Relaxed structures from a DFT study of interstitial W in Y2O3 (Ia-3)

They can include metastable forms and reference structures, such as a clean host or a free molecule. Learned potentials proposed many of the starting structures, and made any amorphous part.

A periodic cell (O96WY64, charge +5, atomic moments summing to 0.9 μB), relaxed in r2SCAN:
161
Lattice="-10.6087 -10.6087 0 -10.6087 0 -10.6087 0 -10.6087 -10.6087" pbc="T T T"
O -12.353 -12.066 -19.927
O -17.268 -16.904 -19.751
O -14.601 -13.907 -19.766
W -13.261 -13.261 -18.565
Y -10.577 -7.945 -18.205
O -14.463 -11.905 -17.647
O -17.283 -14.932 -17.387
O -11.922 -12.615 -17.365
O -9.255 -9.618 -17.38
O -16.967 -19.7 -17.304
O -14.841 -17.412 -17.287
O -14.17 -14.456 -17.204
O -19.725 -17.315 -16.957
O -12.101 -9.288 -16.91
Y -13.232 -18.267 -15.864
Y -15.95 -15.992 -15.871
Y -18.598 -13.633 -15.87
Y -7.947 -8.309 -15.914
Y -10.61 -5.316 -15.918
Y -10.558 -10.554 -15.81
Y -13.33 -13.004 -15.561
O -14.434 -19.83 -14.878
O -17.393 -17.289 -14.892
O -9.13 -11.986 -14.868
O -14.444 -9.248 -14.91
O -12.125 -14.579 -14.805
O -16.907 -14.439 -14.554
O -11.643 -17.408 -14.531
O -14.954 -12.068 -14.523
O -9.583 -9.127 -14.531
O -11.648 -6.811 -14.524
O -14.534 -16.957 -14.427
O -19.821 -14.884 -14.423
O -9.234 -14.867 -14.419
O -12.009 -11.678 -14.441
O -6.694 -9.559 -14.423
Y -15.924 -18.579 -13.597
Y -10.578 -13.285 -13.566
Y -18.21 -15.916 -13.254
Y -2.987 -10.577 -13.316
Y -12.892 -5.348 -13.292
Y -12.927 -15.945 -13.206
Y -13.631 -10.565 -13.23
Y -8.287 -10.604 -13.241
Y -5.337 -13.237 -12.956
Y -10.599 -18.552 -12.925
Y -15.937 -13.26 -12.881
Y -10.608 -7.962 -12.902
O -11.989 -20.174 -12.095
O -9.22 -16.963 -12.099
O -14.541 -14.856 -12.112
O -6.681 -11.655 -12.103
O -17.31 -11.638 -12.099
O -12.001 -9.554 -12.117
O -9.231 -6.332 -12.088
O -11.644 -14.432 -11.971
O -20.225 -12.083 -11.968
O -9.573 -12.094 -11.996
O -14.875 -9.102 -11.999
O -4.271 -9.114 -11.991
O -6.355 -6.793 -11.998
O -11.569 -3.846 -11.999
O -17.426 -14.521 -11.663
O -6.784 -14.537 -11.654
O -14.428 -11.972 -11.663
O -3.789 -11.944 -11.717
O -9.118 -9.224 -11.66
O -12.089 -17.3 -11.644
O -12.079 -6.665 -11.612
Y -18.534 -12.889 -10.652
Y -2.682 -8.255 -10.658
Y -7.967 -18.213 -10.608
Y -15.911 -15.9 -10.608
Y -10.611 -15.91 -10.594
Y -13.255 -13.593 -10.601
Y -8.006 -12.928 -10.631
Y -15.913 -10.598 -10.604
Y -10.625 -10.611 -10.606
Y -5.332 -10.592 -10.636
Y -13.256 -8.313 -10.62
Y -7.943 -7.621 -10.619
Y -10.532 -5.353 -10.647
O -9.109 -14.542 -9.555
O -12.111 -11.977 -9.56
O -17.407 -9.207 -9.565
O -6.801 -9.231 -9.576
O -3.825 -6.67 -9.577
O -14.422 -6.625 -9.612
O -9.091 -3.939 -9.56
O -6.414 -12.108 -9.254
O -9.556 -17.431 -9.219
O -14.868 -14.416 -9.24
O -16.973 -12.09 -9.24
O -11.662 -9.104 -9.235
O -1.073 -9.11 -9.235
O -9.564 -6.792 -9.227
O -11.979 -14.868 -9.107
O -9.249 -11.643 -9.129
O -14.543 -9.528 -9.118
O -3.973 -9.51 -9.12
O -6.688 -6.344 -9.129
O -9.24 -0.981 -9.135
O -12.06 -4.008 -8.875
Y -10.616 -13.254 -8.288
Y -15.946 -7.969 -8.317
Y -5.335 -7.907 -8.295
Y -10.269 -2.664 -8.283
Y -8.329 -15.931 -7.962
Y -18.194 -10.591 -7.951
Y -7.664 -10.561 -7.987
Y -2.397 -10.302 -7.977
Y -2.986 -5.303 -7.965
Y -12.928 -10.61 -7.949
Y -13.518 -5.611 -7.936
Y -8.251 -5.352 -7.926
Y -5.645 -13.249 -7.631
Y -10.58 -8.006 -7.619
Y -5.298 -2.66 -7.625
O -14.544 -11.654 -6.806
O -9.226 -9.569 -6.785
O -11.941 -6.403 -6.794
O -1.371 -6.385 -6.795
O -6.665 -4.27 -6.784
O -9.55 -14.432 -6.673
O -11.655 -12.106 -6.673
O -6.351 -9.122 -6.686
O -4.252 -6.809 -6.678
O -9.5 -3.805 -6.66
O -6.823 -11.974 -6.353
O -3.804 -3.936 -6.353
O -6.805 -1.372 -6.358
O -12.089 -9.244 -6.337
O -9.114 -6.682 -6.338
Y -13.268 -12.929 -5.312
Y -15.912 -10.611 -5.319
Y -10.612 -10.623 -5.305
Y -5.383 -10.56 -5.267
Y -7.972 -8.293 -5.294
Y -2.658 -7.601 -5.294
Y -10.583 -5.321 -5.277
Y -5.289 -5.302 -5.307
Y -7.908 -2.985 -5.282
O -6.797 -6.69 -4.253
O -9.097 -12.001 -4.25
O -1.486 -3.941 -4.25
O -9.559 -9.12 -3.915
O -6.341 -3.82 -3.917
O -4.271 -1.482 -3.943
O -11.982 -11.667 -3.801
O -6.683 -9.582 -3.826
O -3.914 -6.36 -3.796
Y -10.586 -13.262 -3.032
Y -5.306 -7.951 -3.012
Y -8.313 -10.606 -2.659
Y -7.627 -5.309 -2.672
O -3.905 -4.235 -1.472
O -6.332 -6.786 -1.382
O -9.13 -9.233 -1.022
Y -2.584 -2.909 -0.352
Y -5.356 -5.36 -0.104
Y -10.573 -10.53 -0.043

A periodic cell (O48WY32, charge +4, atomic moments summing to 1.9 μB), relaxed in r2SCAN:
81
Lattice="0 0 -10.6087 0 10.6087 0 10.6087 0 0" pbc="T T T"
O 3.796 1.409 -9.563
O 1.498 6.702 -9.587
O 9.116 9.236 -9.591
O 6.703 4.077 -9.305
O 4.274 9.175 -9.264
O 6.712 0.996 -9.161
O 9.572 1.503 -9.236
O 1.029 3.834 -9.248
O 9.291 6.452 -9.219
O 6.069 6.671 -9.215
O 1.392 9.586 -9.156
O 4.003 4.349 -8.999
Y 5.314 2.388 -8.306
Y 0.046 8.035 -8.325
Y 2.948 0.002 -7.968
Y 8.342 0.003 -7.967
Y 2.137 5.306 -7.969
W 5.397 5.305 -7.965
Y 8.09 5.305 -7.968
Y 0.048 2.58 -7.607
Y 5.307 8.227 -7.628
O 4.004 6.261 -6.93
O 1.393 1.027 -6.78
O 6.709 9.615 -6.777
O 4.273 1.44 -6.671
O 6.087 3.942 -6.712
O 9.297 4.166 -6.717
O 1.03 6.779 -6.688
O 9.571 9.114 -6.698
O 6.699 6.536 -6.633
O 3.794 9.204 -6.369
O 9.116 1.381 -6.344
O 1.502 3.913 -6.346
Y 10.604 0.013 -5.3
Y 2.659 2.31 -5.293
Y 2.588 7.652 -5.293
Y 7.988 8.314 -5.317
Y 5.286 10.597 -5.25
Y 7.99 2.952 -5.248
Y 0.05 5.263 -5.234
Y 5.351 5.369 -5.005
O 6.783 1.373 -4.268
O 9.076 6.648 -4.336
O 1.483 9.23 -4.281
O 3.83 3.969 -4.25
O 6.356 9.079 -3.953
O 1.036 1.503 -3.926
O 9.542 3.78 -3.907
O 4.199 6.859 -3.934
O 3.916 1.038 -3.807
O 6.702 4.229 -3.761
O 1.351 6.367 -3.801
O 9.199 9.555 -3.85
Y 5.279 2.599 -2.998
Y 10.593 7.988 -3.017
Y 2.286 0.002 -2.664
Y 7.618 0.002 -2.664
Y 2.922 5.306 -2.661
Y 8.342 5.307 -2.663
Y 10.59 2.624 -2.311
Y 5.281 8.011 -2.327
O 6.703 6.382 -1.552
O 9.198 1.058 -1.477
O 1.349 4.244 -1.524
O 3.916 9.575 -1.517
O 6.357 1.534 -1.375
O 4.2 3.753 -1.388
O 9.546 6.835 -1.419
O 1.037 9.11 -1.399
O 3.828 6.645 -1.074
O 6.782 9.243 -1.06
O 1.483 1.383 -1.045
O 9.076 3.967 -0.99
Y 5.346 5.246 -0.31
Y 5.287 0.018 -0.075
Y 0.051 5.35 -0.091
Y 7.998 7.669 -0.087
Y 7.989 2.299 -0.009
Y 2.588 2.958 -0.031
Y 2.66 8.304 -0.031
Y 10.604 10.603 -0.027

A periodic cell (O96WY64, charge +6), relaxed in r2SCAN:
161
Lattice="-10.6087 -10.6087 0 -10.6087 0 -10.6087 0 -10.6087 -10.6087" pbc="T T T"
O -12.108 -11.968 -20.177
O -14.928 -14.446 -19.856
O -17.285 -16.945 -19.738
Y -13.608 -15.906 -18.564
Y -12.92 -10.605 -18.568
Y -15.885 -13.28 -18.171
Y -10.595 -8.015 -18.15
O -17.284 -14.895 -17.406
O -14.525 -11.648 -17.403
O -9.212 -9.572 -17.382
O -16.953 -19.726 -17.285
O -14.854 -17.413 -17.291
O -11.651 -12.095 -17.276
O -12.098 -9.226 -16.963
O -19.696 -17.298 -16.93
O -14.396 -14.543 -16.947
Y -13.32 -12.881 -15.957
Y -10.614 -10.557 -15.96
Y -13.278 -18.255 -15.928
Y -15.913 -15.921 -15.896
Y -18.564 -13.604 -15.906
Y -15.92 -10.617 -15.906
Y -7.928 -8.299 -15.896
O -14.421 -19.847 -14.873
O -17.383 -17.306 -14.858
O -14.422 -9.223 -14.876
O -12.079 -14.5 -14.816
O -9.181 -12.017 -14.831
O -11.649 -6.806 -14.556
O -11.639 -17.395 -14.541
O -16.955 -14.427 -14.535
O -14.875 -12.095 -14.527
O -12.07 -11.518 -14.491
O -9.53 -9.144 -14.526
O -14.512 -16.964 -14.409
O -19.85 -14.87 -14.447
O -6.673 -9.602 -14.396
O -9.25 -14.802 -13.802
Y -10.809 -13.05 -13.813
Y -15.911 -18.564 -13.595
Y -12.939 -15.973 -13.296
Y -18.235 -15.923 -13.261
Y -8.244 -10.585 -13.31
Y -2.993 -10.628 -13.29
Y -12.935 -5.311 -13.269
Y -13.655 -10.583 -13.243
Y -10.686 -18.661 -12.959
Y -5.279 -13.213 -12.974
Y -15.92 -13.262 -12.919
Y -10.61 -7.972 -12.93
O -11.992 -20.201 -12.13
O -14.409 -14.839 -12.075
O -17.291 -11.653 -12.097
O -11.97 -9.627 -12.077
O -9.235 -6.399 -12.093
O -9.495 -12.721 -11.967
O -20.173 -12.077 -11.976
O -6.711 -11.693 -12.036
O -14.879 -9.094 -11.981
O -4.266 -9.141 -12.006
O -6.336 -6.808 -11.977
O -11.701 -3.822 -11.983
O -9.33 -16.594 -11.896
O -11.287 -14.627 -11.885
W -9.378 -14.685 -11.839
O -12.156 -17.371 -11.703
O -7.413 -14.557 -11.721
O -17.379 -14.548 -11.653
O -3.837 -11.998 -11.687
O -9.093 -9.373 -11.653
O -12.112 -6.703 -11.668
O -14.42 -11.981 -11.629
Y -7.922 -18.246 -10.551
Y -18.565 -12.933 -10.6
Y -15.93 -10.611 -10.603
Y -5.25 -10.564 -10.604
Y -2.709 -8.374 -10.623
Y -13.262 -8.306 -10.618
Y -7.948 -7.633 -10.604
Y -15.847 -5.384 -10.564
Y -10.617 -5.315 -10.601
Y -5.302 -5.319 -10.62
Y -13.274 -2.985 -10.607
Y -10.597 0 -10.596
Y -13.355 -13.565 -10.531
Y -10.654 -10.544 -10.53
Y -7.744 -12.71 -10.408
Y -11.091 -16.397 -10.126
O -9.32 -14.637 -9.929
O -12.088 -11.982 -9.578
O -17.417 -9.21 -9.56
O -6.789 -9.248 -9.566
O -14.43 -6.682 -9.583
O -3.723 -6.66 -9.581
O -9.124 -3.932 -9.516
O -1.028 -9.03 -9.254
O -9.515 -17.463 -9.153
O -14.895 -14.394 -9.226
O -16.968 -12.08 -9.218
O -11.635 -9.127 -9.233
O -9.549 -6.81 -9.212
O -12.065 -14.82 -9.06
O -6.211 -12.032 -9.147
O -9.193 -11.707 -9.137
O -14.536 -9.552 -9.111
O -3.92 -9.561 -9.12
O -6.661 -6.347 -9.109
O -12.005 -4.247 -9.105
O -9.24 -1.034 -9.107
Y -10.666 -13.228 -8.277
Y -15.898 -7.976 -8.269
Y -5.299 -7.956 -8.298
Y -10.613 -2.646 -8.282
Y -18.23 -10.609 -7.959
Y -8.259 -15.992 -7.862
Y -12.949 -10.595 -7.939
Y -7.574 -10.567 -7.898
Y -8.287 -5.308 -7.943
Y -3.067 -5.293 -7.9
Y -10.6 -7.96 -7.609
Y -5.322 -2.625 -7.616
O -1.354 -6.334 -6.886
O -9.533 -14.449 -6.808
O -14.541 -11.651 -6.797
O -9.236 -9.576 -6.821
O -11.984 -6.332 -6.787
O -6.692 -4.227 -6.771
O -11.658 -12.114 -6.705
O -6.341 -9.12 -6.691
O -4.254 -6.795 -6.689
O -9.564 -3.79 -6.542
O -12.106 -9.233 -6.363
O -6.788 -11.997 -6.342
O -9.14 -6.668 -6.289
O -3.835 -3.909 -6.343
O -6.821 -1.371 -6.313
Y -10.687 -5.351 -5.37
Y -5.257 -5.311 -5.359
Y -13.258 -12.928 -5.306
Y -15.887 -10.585 -5.33
Y -10.615 -10.627 -5.304
Y -7.974 -8.352 -5.332
Y -2.65 -7.618 -5.31
Y -0.013 -5.295 -5.306
Y -7.907 -2.941 -5.33
O -6.726 -6.767 -4.397
O -9.121 -11.988 -4.262
O -1.502 -3.938 -4.272
O -9.588 -9.118 -3.933
O -6.386 -3.879 -3.898
O -4.296 -1.518 -3.936
O -11.999 -11.665 -3.834
O -6.69 -9.573 -3.82
O -3.941 -6.349 -3.82
Y -10.617 -13.263 -2.983
Y -5.261 -8.017 -3.034
Y -7.403 -5.507 -2.864
Y -8.298 -10.618 -2.653
O -4.067 -4.262 -1.516
O -6.4 -6.778 -1.415
O -9.143 -9.107 -1.076

A periodic cell (O48WY32, charge +6), relaxed in r2SCAN:
81
Lattice="0 0 -10.6087 0 10.6087 0 10.6087 0 0" pbc="T T T"
Y 5.324 0.029 -10.583
Y 7.995 2.267 -10.597
O 3.821 1.351 -9.529
O 6.91 3.877 -9.517
O 9.079 9.165 -9.498
O 9.602 1.412 -9.233
O 0.818 3.947 -9.172
O 4.061 4.181 -9.222
O 1.428 6.471 -9.172
O 6.221 6.652 -9.189
O 4.256 8.974 -9.175
O 6.698 1.015 -9.099
O 1.42 9.589 -9.147
Y 3.583 6.142 -8.829
O 9.563 6.144 -8.829
Y 5.354 2.601 -8.255
Y 10.602 8.245 -8.251
Y 8.27 0.021 -7.914
W 0.476 5.263 -7.866
Y 7.551 5.301 -7.911
Y 3.068 10.579 -7.909
Y 0.023 2.329 -7.616
Y 5.487 8.111 -7.475
O 9.556 4.45 -6.971
O 1.446 1.002 -6.752
O 4.011 6.474 -6.771
O 4.303 1.489 -6.652
O 6.436 3.839 -6.654
O 1.395 4.137 -6.654
O 0.819 6.674 -6.667
O 6.773 9.635 -6.666
O 9.609 9.185 -6.622
O 9.134 1.441 -6.341
O 6.863 6.702 -6.302
O 3.886 9.228 -6.281
Y 2.727 2.326 -5.305
Y 5.312 5.322 -5.263
Y 0.019 0.021 -5.207
Y 5.323 0.015 -5.232
Y 7.904 2.938 -5.219
Y 2.731 7.631 -5.236
Y 8.015 8.311 -5.222
Y 0.078 5.254 -4.895
O 3.752 3.983 -4.276
O 1.511 9.234 -4.263
O 6.819 1.383 -4.216
O 9.19 6.65 -4.205
O 1.081 1.566 -3.935
O 9.52 3.766 -3.899
O 6.375 9.108 -3.869
O 3.906 1.085 -3.837
O 6.646 4.26 -3.77
O 4.253 6.811 -3.831
O 9.253 9.588 -3.767
O 1.436 6.389 -3.692
Y 5.298 2.615 -2.998
Y 0.004 8.031 -2.962
Y 2.323 0.046 -2.681
Y 8.236 5.319 -2.67
Y 7.624 0.009 -2.616
Y 3.056 5.298 -2.579
Y 0.004 2.6 -2.29
Y 5.337 8.012 -2.305
O 9.245 1.045 -1.484
O 1.396 4.242 -1.481
O 6.68 6.394 -1.524
O 3.929 9.576 -1.488
O 4.241 3.732 -1.402
O 1.055 9.139 -1.391
O 6.346 1.508 -1.342
O 9.503 6.888 -1.313
O 9.105 3.975 -1.053
O 1.493 1.373 -1.016
O 6.799 9.236 -0.994
O 3.747 6.544 -0.607
Y 10.589 5.347 -0.28
Y 5.581 5.04 -0.216
Y 2.681 8.467 -0.097
Y 10.594 10.595 -0.06
Y 2.704 2.942 -0.006
Y 7.855 7.67 -0.001

A periodic cell (O96WY64, charge +6), relaxed in r2SCAN:
161
Lattice="-10.6087 -10.6087 0 -10.6087 0 -10.6087 0 -10.6087 -10.6087" pbc="T T T"
O -12.105 -12.029 -20.16
O -14.727 -14.428 -19.821
O -17.273 -16.959 -19.719
Y -13.648 -15.918 -18.557
Y -12.966 -10.578 -18.535
Y -15.904 -13.275 -18.206
Y -10.624 -7.956 -18.229
O -17.271 -14.894 -17.378
O -14.521 -11.684 -17.371
O -9.245 -9.599 -17.42
O -16.951 -19.704 -17.29
O -14.745 -17.411 -17.287
O -11.641 -12.082 -17.271
O -19.753 -17.301 -16.963
O -12.132 -9.23 -16.958
O -14.396 -14.569 -16.94
Y -15.915 -15.919 -15.886
Y -18.565 -13.629 -15.909
Y -13.264 -12.933 -15.895
Y -15.906 -10.637 -15.909
Y -10.629 -10.571 -15.884
Y -5.326 -10.586 -15.877
Y -7.98 -8.292 -15.929
Y -13.319 -18.294 -15.839
Y -10.561 -15.964 -15.554
O -14.418 -19.845 -14.867
O -17.418 -17.293 -14.88
O -12.055 -14.587 -14.867
O -9.123 -11.994 -14.896
O -14.441 -9.239 -14.856
O -11.686 -17.466 -14.541
O -16.967 -14.458 -14.451
O -14.878 -12.139 -14.512
O -9.571 -9.115 -14.537
O -11.701 -6.799 -14.533
O -14.547 -16.99 -14.382
O -19.854 -14.888 -14.374
O -9.193 -14.823 -14.399
O -12.003 -11.67 -14.411
O -6.705 -9.577 -14.43
Y -15.947 -18.623 -13.636
Y -10.619 -13.215 -13.572
Y -18.231 -15.944 -13.282
Y -13.621 -10.612 -13.261
Y -8.303 -10.619 -13.265
Y -3.006 -10.611 -13.259
Y -12.995 -5.292 -13.331
Y -12.927 -15.924 -13.245
Y -10.646 -8.007 -12.962
Y -10.603 -18.581 -12.888
Y -15.899 -13.245 -12.916
Y -5.338 -13.243 -12.934
O -14.533 -14.858 -12.154
O -11.981 -20.192 -12.114
O -9.257 -16.939 -12.129
O -17.317 -11.65 -12.128
O -6.699 -11.653 -12.102
O -12.014 -9.559 -12.111
O -9.23 -6.397 -12.101
O -11.701 -14.404 -11.98
O -20.207 -12.079 -12.027
O -9.562 -12.113 -11.992
O -14.899 -9.118 -11.983
O -4.273 -9.107 -11.987
O -6.401 -6.895 -12.049
O -11.685 -3.742 -11.972
O -12.139 -17.301 -11.669
O -3.829 -11.972 -11.658
O -12.114 -6.641 -11.676
O -6.785 -14.536 -11.634
O -14.453 -11.999 -11.635
O -9.146 -9.243 -11.648
O -17.498 -14.659 -11.327
Y -15.642 -16.222 -10.883
Y -10.637 -5.284 -10.932
Y -18.576 -12.753 -10.752
Y -10.621 -21.171 -10.652
Y -10.629 -10.67 -10.65
Y -7.933 -7.682 -10.66
Y -13.341 -2.914 -10.692
Y -7.955 -18.214 -10.598
Y -10.635 -15.916 -10.591
Y -13.289 -13.616 -10.604
Y -7.97 -12.94 -10.598
Y -15.899 -10.592 -10.606
Y -5.341 -10.612 -10.618
Y -2.629 -8.363 -10.609
Y -13.283 -8.301 -10.633
Y -15.91 -5.307 -10.611
O -9.158 -14.543 -9.555
O -12.153 -12.01 -9.567
O -6.832 -9.256 -9.559
O -17.401 -9.25 -9.562
O -3.744 -6.762 -9.559
O -14.396 -6.675 -9.55
O -11.641 -9.15 -9.269
O -6.59 -6.441 -9.276
O -9.575 -17.413 -9.242
O -15.219 -14.618 -9.219
O -17.002 -12.229 -9.218
O -6.335 -12.144 -9.23
O -1.045 -9.165 -9.23
O -9.757 -6.676 -9.206
O -9.142 -4.138 -9.207
O -9.199 -1.038 -9.179
O -12.083 -14.857 -9.125
O -9.26 -11.65 -9.108
O -14.532 -9.574 -9.135
O -3.946 -9.603 -9.116
O -11.611 -4.485 -8.861
Y -6.934 -4.448 -8.908
Y -10.629 -13.277 -8.285
Y -15.909 -7.96 -8.298
Y -5.293 -8.019 -8.289
Y -10.633 -2.368 -8.294
Y -8.305 -15.92 -7.95
Y -7.592 -10.682 -7.959
Y -12.927 -10.631 -7.982
Y -18.211 -10.578 -7.939
W -10.08 -5.342 -7.905
Y -3.028 -5.334 -7.939
Y -10.608 -8.271 -7.646
Y -5.166 -2.484 -7.511
O -11.633 -6.162 -7.018
O -9.186 -9.582 -6.777
O -1.41 -6.354 -6.797
O -6.663 -4.127 -6.827
O -9.569 -14.422 -6.664
O -11.65 -12.065 -6.679
O -14.487 -11.557 -6.741
O -6.339 -9.159 -6.687
O -4.318 -6.786 -6.691
O -9.193 -6.473 -6.675
O -9.779 -3.923 -6.702
O -12.089 -9.18 -6.373
O -3.802 -3.884 -6.359
O -6.778 -12.028 -6.336
O -6.766 -1.355 -6.334
Y -13.238 -12.899 -5.276
Y -10.603 -10.638 -5.275
Y -7.882 -8.318 -5.318
Y -2.681 -7.621 -5.314
Y -5.329 -5.291 -5.327
Y -0.019 -5.321 -5.312
Y -7.905 -2.966 -5.277
O -9.12 -11.98 -4.274
O -6.873 -6.647 -4.31
O -1.502 -3.917 -4.249
O -9.556 -9.055 -3.967
O -6.708 -9.535 -3.853
O -6.37 -3.783 -3.945
O -4.262 -1.482 -3.923
O -11.983 -11.628 -3.811
O -3.984 -6.33 -3.834
Y -10.616 -13.245 -3.039
Y -5.315 -7.953 -3.001
Y -8.318 -10.563 -2.71
Y -7.589 -5.299 -2.607
O -3.941 -4.229 -1.5
O -6.341 -6.784 -1.38
O -9.114 -9.231 -1.058

A periodic cell (O48WY32, charge +5, atomic moments summing to 1 μB), relaxed in r2SCAN:
81
Lattice="0 0 -10.6087 0 10.6087 0 10.6087 0 0" pbc="T T T"
Y 7.986 2.294 -10.608
O 3.772 1.415 -9.568
O 6.825 3.886 -9.568
O 1.496 6.686 -9.587
O 9.101 9.222 -9.586
O 6.45 6.695 -9.269
O 4.147 9.216 -9.27
O 9.55 1.462 -9.21
O 1.048 3.834 -9.212
O 6.639 0.968 -9.073
O 3.96 4.331 -9.07
O 9.229 6.325 -9.132
O 1.367 9.582 -9.135
Y 5.3 2.649 -8.364
Y 10.604 7.953 -8.369
Y 5.292 7.952 -8.1
Y 8.321 0.006 -8.008
Y 2.912 0.11 -8.046
Y 7.683 5.19 -8.042
Y 2.274 5.293 -8.011
Y 10.602 2.65 -7.629
O 1.359 1.049 -6.793
O 9.238 4.25 -6.792
O 4.216 1.538 -6.723
O 6.378 3.758 -6.722
O 4.084 6.655 -6.666
O 0.971 6.753 -6.727
O 6.51 9.24 -6.669
O 9.626 9.154 -6.728
O 9.065 1.362 -6.365
O 1.533 3.937 -6.367
O 6.616 6.725 -5.896
O 3.981 9.175 -5.9
Y 5.391 0.363 -5.361
Y 5.202 4.93 -5.36
W 5.299 7.95 -5.365
Y 10.589 0.082 -5.291
Y 2.582 2.309 -5.287
Y 8.013 2.99 -5.287
Y 0.008 5.216 -5.29
Y 2.318 7.607 -5.313
Y 8.28 8.299 -5.314
O 9.182 6.654 -4.285
O 1.416 9.253 -4.285
O 6.865 1.385 -4.192
O 3.729 3.91 -4.188
O 4.354 6.914 -4.038
O 6.244 8.992 -4.042
O 1.038 1.503 -3.921
O 9.558 3.795 -3.921
O 3.979 1.063 -3.847
O 6.618 4.233 -3.845
O 1.407 6.358 -3.798
O 9.191 9.549 -3.8
Y 5.299 2.649 -2.905
Y 10.603 7.953 -2.938
Y 2.312 0.019 -2.668
Y 8.284 5.28 -2.668
Y 7.655 0.026 -2.583
Y 2.944 5.273 -2.582
Y 10.603 2.65 -2.298
Y 5.298 7.953 -2.129
O 9.226 1.034 -1.495
O 1.372 4.265 -1.496
O 6.686 6.335 -1.496
O 3.911 9.572 -1.497
O 6.364 1.504 -1.35
O 4.236 3.795 -1.35
O 9.569 6.764 -1.403
O 1.029 9.144 -1.404
O 1.498 1.383 -1.048
O 9.1 3.915 -1.047
O 3.829 6.678 -1.04
O 6.768 9.23 -1.043
Y 5.263 0.076 -0.053
Y 5.333 5.224 -0.053
Y 8.026 7.594 -0.055
Y 2.57 8.315 -0.056
Y 0.001 0.01 -0.017
Y 2.611 3.005 -0.002
Y 10.596 5.288 -0.017

A periodic cell (O48WY32, charge +5, atomic moments summing to 0.9 μB), relaxed in r2SCAN:
81
Lattice="0 0 -10.6087 0 10.6087 0 10.6087 0 0" pbc="T T T"
O 9.206 9.155 -9.683
O 1.482 6.699 -9.582
O 3.818 1.427 -9.549
O 6.72 3.925 -9.546
O 4.272 9.137 -9.251
O 9.535 1.438 -9.217
O 0.995 3.81 -9.228
O 3.821 4.403 -9.227
O 6.354 6.796 -9.228
O 9.218 6.323 -9.103
O 1.391 9.577 -9.122
O 6.643 1.131 -8.51
Y 5.095 2.875 -8.483
Y 0.043 7.921 -8.334
Y 8.484 10.431 -8.137
Y 2.26 5.335 -7.97
Y 7.657 5.328 -8
Y 2.965 10.58 -8.001
Y 0 2.703 -7.665
Y 5.252 7.896 -7.652
O 1.356 1.081 -6.801
O 3.947 6.297 -6.814
O 9.212 4.263 -6.735
O 1.035 6.81 -6.699
O 9.544 9.128 -6.712
O 6.614 9.861 -6.651
O 4.539 1.366 -6.623
O 6.378 3.271 -6.627
W 6.514 1.242 -6.515
O 8.561 1.346 -6.379
O 1.474 3.931 -6.364
O 6.789 6.683 -6.378
O 3.732 9.157 -6.411
Y 2.575 2.353 -5.265
Y 0.042 5.371 -5.295
Y 2.596 7.562 -5.324
Y 7.984 8.293 -5.261
Y 0.037 10.556 -5.283
Y 5.277 5.358 -5.243
Y 8.159 3.208 -5.117
Y 4.888 10.214 -4.919
O 6.65 1.339 -4.566
O 3.811 3.95 -4.276
O 9.111 6.715 -4.263
O 1.521 9.271 -4.301
O 0.978 1.519 -3.953
O 4.292 6.845 -3.96
O 3.843 1.104 -3.751
O 9.689 3.93 -3.833
O 6.711 4.257 -3.818
O 1.382 6.385 -3.809
O 6.385 9.072 -3.845
O 9.235 9.592 -3.816
Y 5.258 2.704 -2.977
Y 0.008 7.965 -2.977
Y 2.967 5.331 -2.65
Y 2.238 0.028 -2.612
Y 8.327 5.367 -2.607
Y 7.639 10.574 -2.579
Y 0.011 2.676 -2.268
Y 5.31 7.919 -2.25
O 9.215 1.069 -1.48
O 1.374 4.289 -1.492
O 6.689 6.359 -1.498
O 3.942 9.611 -1.532
O 6.369 1.504 -1.365
O 4.253 3.824 -1.402
O 9.572 6.811 -1.382
O 1.059 9.126 -1.389
O 3.8 6.703 -1.071
O 1.49 1.403 -1.042
O 9.095 3.936 -1.003
O 6.799 9.27 -0.984
Y 2.596 3.041 -0.051
Y 5.287 5.36 -0.056
Y 5.215 10.599 -0.064
Y 0.043 0.004 -0.044
Y 7.991 2.377 -0.009
Y 0.008 5.335 -0.017
Y 7.962 7.588 -0.019
Y 2.638 8.288 -0.018
